Relaxed structures: MoWTe4

One point defect at a time was put into MoWTe4: Mo vacancy; Te vacancy (site 1 of 4); Te vacancy (site 3 of 4). The perfect cell has 24 atoms. Its lattice was held, and the atoms relaxed.

MoWTe4 (P-1), relaxed in rVV10:
{"group": "P-1", "cell": {"a": 3.598, "b": 6.235, "c": 14.684, "alpha": 102.26, "beta": 97.04, "gamma": 90.0}, "sites": [["Mo", "2i", 0.375, 0.7073, 0.75], ["Te", "2i", 0.0607, 0.3939, 0.1215], ["Te", "2i", 0.1892, 0.5223, 0.3785], ["Te", "2i", 0.3109, 0.9771, 0.6218], ["Te", "2i", 0.4391, 0.1053, 0.8781], ["W", "2i", 0.125, 0.7908, 0.25]]}

A neutral Mo vacancy in MoWTe4 (P-1), 24-atom cell, relaxed in rVV10:
23
Lattice="3.5981 -1.3338 -6.0909 -3.5981 -1.3338 -6.0909 -1.7991 14.5732 -0.0002" pbc="T T T"
W -0.142 1.253 -10.974
Te -1.801 10.658 -9.782
Te -0.155 3.36 -9.177
Te -1.803 7.084 -8.998
Te 0.114 -0.085 -8.557
Mo 1.8 1.946 -7.749
W -1.803 9.317 -7.365
Te -3.596 11.33 -6.73
Te 0.003 11.321 -6.734
Te 1.791 4.259 -6.27
Te -1.798 4.062 -6.207
Te 0 7.764 -5.952
Te -3.595 7.754 -5.945
Te -1.8 0.67 -5.467
Te 1.807 0.463 -5.439
W 0.142 2.561 -4.876
Mo -3.601 9.987 -4.308
Mo -0.004 9.987 -4.305
Te -1.803 11.999 -3.689
Te -0.111 4.788 -3.24
Te -1.803 8.421 -2.91
Te 0.159 1.399 -2.362
W -1.791 10.652 -1.273

A neutral Te vacancy (site 1 of 4) in MoWTe4 (P-1), 24-atom cell, relaxed in rVV10:
23
Lattice="3.5981 -1.3338 -6.0909 -3.5981 -1.3338 -6.0909 -1.7991 14.5732 -0.0002" pbc="T T T"
W 0.003 1.279 -10.912
Te -1.837 10.58 -9.742
Te 0.001 3.507 -9.274
Te -1.793 7.078 -8.997
Te -0.003 -0.063 -8.494
Mo -1.8 1.944 -7.873
Mo 1.8 1.941 -7.874
W -1.611 9.307 -7.286
Te -3.598 11.21 -6.767
Te 0 11.453 -6.751
Te -1.793 4.173 -6.23
Te 1.794 4.169 -6.229
Te -3.598 7.766 -5.969
Te -1.801 0.596 -5.451
Te 1.802 0.604 -5.449
W -0.002 2.603 -4.818
Mo 0 9.925 -4.476
Mo -3.598 9.959 -4.297
Te -1.762 11.915 -3.652
Te 0 4.839 -3.189
Te -1.806 8.412 -2.906
Te 0.003 1.267 -2.399
W -1.988 10.641 -1.195

A neutral Te vacancy (site 3 of 4) in MoWTe4 (P-1), 24-atom cell, relaxed in rVV10:
23
Lattice="3.5981 -1.3338 -6.0909 -3.5981 -1.3338 -6.0909 -1.7991 14.5732 -0.0002" pbc="T T T"
W -0.189 1.213 -10.978
Te -1.805 10.683 -9.793
Te 0.038 3.395 -9.277
Te -1.797 7.101 -9.003
Te -0.007 -0.098 -8.492
Mo -1.799 1.889 -7.874
Mo 1.799 1.933 -7.696
W -1.798 9.339 -7.375
Te -3.599 11.344 -6.738
Te 0 11.345 -6.732
Te 1.799 4.274 -6.27
Te -1.799 4.059 -6.153
Te -3.596 7.784 -5.957
Te -0.003 7.778 -5.958
Te -1.799 0.596 -5.438
W 0.189 2.547 -4.887
Mo -3.6 10.011 -4.313
Mo 0.002 10 -4.312
Te -1.793 12.014 -3.701
Te -0.037 4.73 -3.186
Te -1.802 8.441 -2.918
Te 0.007 1.236 -2.401
W -1.801 10.671 -1.281
